Relaxed structures: TlNbOBr4

Sheets with different numbers of (100) layers were taken from layered TlNbOBr4, stacked as in the bulk. Each sheet stands free in vacuum, and its atoms and in-plane lattice relaxed.

TlNbOBr4 (C2), relaxed in rVV10 (our DFT code):
{"group": "C2", "cell": {"a": 13.05, "b": 3.999, "c": 7.751, "beta": 107.82}, "sites": [["Br", "4c", 0.1445, 0.4879, 0.3365], ["Br", "4c", 0.1492, 0.4881, 0.8099], ["Nb", "2b", 0, 0.5496, 0.5], ["O", "2b", 0, 0.9985, 0.5], ["Tl", "2a", 0, 0.997, 0]]}

TlNbOBr4 (C2), relaxed in optB88-vdW (CP2K):
{"group": "C2", "cell": {"a": 13.095, "b": 4.013, "c": 7.753, "beta": 107.85}, "sites": [["Br", "4c", 0.1439, 0.4875, 0.338], ["Br", "4c", 0.1484, 0.4877, 0.8087], ["Nb", "2b", 0, 0.5512, 0.5], ["O", "2b", 0, 0.9979, 0.5], ["Tl", "2a", 0, 0.9976, 0]]}

A sheet of TlNbOBr4 (C2), 1 layer, relaxed in r2SCAN+rVV10 (our DFT code):
7
Lattice="7.6345 0 0 0 3.9674 0 0 0 16.7075" pbc="T T F"
Br 2.024 1.934 6.548
Br 5.611 1.934 6.548
Nb 3.817 2.188 8.354
Tl 0 3.962 8.354
O 3.817 3.954 8.354
Br 2.024 1.934 10.16
Br 5.611 1.934 10.16

A sheet of TlNbOBr4 (C2), 1 layer, relaxed in rVV10 (our DFT code):
7
Lattice="7.7259 0 0 0 3.9914 0 0 0 16.7075" pbc="T T F"
Br 2.046 1.949 6.52
Br 5.68 1.949 6.52
Nb 3.863 2.188 8.354
Tl 0 3.983 8.354
O 3.863 3.983 8.354
Br 2.046 1.949 10.187
Br 5.68 1.949 10.187

A sheet of TlNbOBr4 (C2), 1 layer, relaxed in optB88-vdW (CP2K):
7
Lattice="7.706 0 0 0 4.0018 0 0 0 16.7075" pbc="T T F"
Br 2.047 1.953 6.522
Br 5.659 1.953 6.522
Nb 3.853 2.195 8.354
Tl 0 4.001 8.354
O 3.853 3.988 8.354
Br 2.047 1.953 10.186
Br 5.659 1.953 10.186

A sheet of TlNbOBr4 (C2), 2 layers, relaxed in r2SCAN+rVV10 (our DFT code):
14
Lattice="7.6452 0 0 0 3.9683 0 0 0 22.9163" pbc="T T F"
Br 2.031 1.933 6.538
Br 5.628 1.937 6.519
Nb 3.842 2.189 8.324
O 3.834 3.956 8.336
Tl 0.02 3.96 8.369
Br 5.644 1.935 10.113
Br 2.055 1.935 10.154
Br 3.984 3.919 12.803
Br 7.573 3.919 12.762
Tl 1.963 1.976 14.547
Nb 5.786 0.205 14.592
O 5.795 1.972 14.58
Br 4 3.921 16.397
Br 7.597 3.917 16.378

A sheet of TlNbOBr4 (C2), 2 layers, relaxed in rVV10 (our DFT code):
14
Lattice="7.7365 0 0 0 3.9937 0 0 0 22.9163" pbc="T T F"
Br 2.053 1.948 6.516
Br 5.696 1.952 6.496
Nb 3.888 2.191 8.329
O 3.879 3.986 8.343
Tl 0.02 3.984 8.37
Br 5.715 1.95 10.143
Br 2.075 1.948 10.185
Br 7.668 3.945 12.731
Br 4.028 3.947 12.773
Tl 1.987 1.987 14.546
Nb 5.856 0.194 14.588
O 5.864 1.989 14.574
Br 4.047 3.949 16.421
Br 7.691 3.944 16.401

A sheet of TlNbOBr4 (C2), 2 layers, relaxed in optB88-vdW (CP2K):
14
Lattice="7.7289 0 0 0 4.0053 0 0 0 22.9163" pbc="T T F"
Br 2.052 1.952 6.521
Br 5.669 1.957 6.497
Nb 3.877 2.204 8.331
Tl 0.009 3.996 8.374
O 3.868 3.997 8.351
Br 5.695 1.954 10.141
Br 2.069 1.952 10.182
Br 7.664 3.955 12.735
Br 4.039 3.957 12.775
Tl 1.996 1.993 14.542
Nb 5.857 0.201 14.586
O 5.866 1.994 14.565
Br 4.065 3.959 16.42
Br 7.682 3.955 16.395
